Relaxed structures: Ti2W5

Biaxial strain was applied to Ti2W5 in the (001) plane. Positive strain is tensile. Indices refer to the conventional cell of the ordered crystal (Fmmm). On the cubic axes of the simpler crystal in which Ti and W aren't told apart, (001) is of the type {110}. The atoms and the rest of the lattice relaxed, so that the only stress is the imposed one.

Ti2W5 (Fmmm), relaxed in r2SCAN (VASP):
{"group": "Fmmm", "cell": {"a": 3.17, "b": 4.51, "c": 31.373}, "sites": [["Ti", "8i", 0, 0, 0.4287], ["W", "4a", 0, 0, 0], ["W", "8i", 0, 0, 0.1436], ["W", "8i", 0, 0, 0.2856]]}

Ti2W5 (Fmmm), -0.75% biaxial strain in the (001) plane, relaxed in r2SCAN (VASP):
{"group": "Fmmm", "cell": {"a": 3.146, "b": 4.476, "c": 31.577}, "sites": [["Ti", "8i", 0, 0, 0.4286], ["W", "4a", 0, 0, 0], ["W", "8i", 0, 0, 0.1436], ["W", "8i", 0, 0, 0.2856]]}

Ti2W5 (Fmmm), -0.75% biaxial strain in the (001) plane, relaxed in PBEsol (VASP):
{"group": "Fmmm", "cell": {"a": 3.121, "b": 4.452, "c": 31.341}, "sites": [["Ti", "8i", 0, 0, 0.4288], ["W", "4a", 0, 0, 0], ["W", "8i", 0, 0, 0.1431], ["W", "8i", 0, 0, 0.2857]]}

Ti2W5 (Fmmm), -1.5% biaxial strain in the (001) plane, relaxed in r2SCAN (VASP):
{"group": "Fmmm", "cell": {"a": 3.123, "b": 4.442, "c": 31.779}, "sites": [["Ti", "8i", 0, 0, 0.4285], ["W", "4a", 0, 0, 0], ["W", "8i", 0, 0, 0.1436], ["W", "8i", 0, 0, 0.2856]]}

Ti2W5 (Fmmm), -1.5% biaxial strain in the (001) plane, relaxed in PBEsol (VASP):
{"group": "Fmmm", "cell": {"a": 3.097, "b": 4.418, "c": 31.553}, "sites": [["Ti", "8i", 0, 0, 0.4287], ["W", "4a", 0, 0, 0], ["W", "8i", 0, 0, 0.1432], ["W", "8i", 0, 0, 0.2857]]}

Ti2W5 (Fmmm), -2.25% biaxial strain in the (001) plane, relaxed in r2SCAN (VASP):
{"group": "Fmmm", "cell": {"a": 3.099, "b": 4.408, "c": 31.991}, "sites": [["Ti", "8i", 0, 0, 0.4284], ["W", "4a", 0, 0, 0], ["W", "8i", 0, 0, 0.1436], ["W", "8i", 0, 0, 0.2856]]}

Ti2W5 (Fmmm), -2.25% biaxial strain in the (001) plane, relaxed in PBEsol (VASP):
{"group": "Fmmm", "cell": {"a": 3.074, "b": 4.384, "c": 31.77}, "sites": [["Ti", "8i", 0, 0, 0.4286], ["W", "4a", 0, 0, 0], ["W", "8i", 0, 0, 0.1432], ["W", "8i", 0, 0, 0.2857]]}

Ti2W5 (Fmmm), -2.25% biaxial strain in the (001) plane, other dimensions held, relaxed in r2SCAN (VASP):
{"group": "Fmmm", "cell": {"a": 3.099, "b": 4.408, "c": 31.376}, "sites": [["Ti", "8i", 0, 0, 0.4288], ["W", "4a", 0, 0, 0], ["W", "8i", 0, 0, 0.1431], ["W", "8i", 0, 0, 0.2857]]}

Ti2W5 (Fmmm), -2.25% biaxial strain in the (001) plane, other dimensions held, relaxed in PBEsol (VASP):
{"group": "Fmmm", "cell": {"a": 3.074, "b": 4.384, "c": 31.126}, "sites": [["Ti", "8i", 0, 0, 0.4291], ["W", "4a", 0, 0, 0], ["W", "8i", 0, 0, 0.1426], ["W", "8i", 0, 0, 0.2859]]}
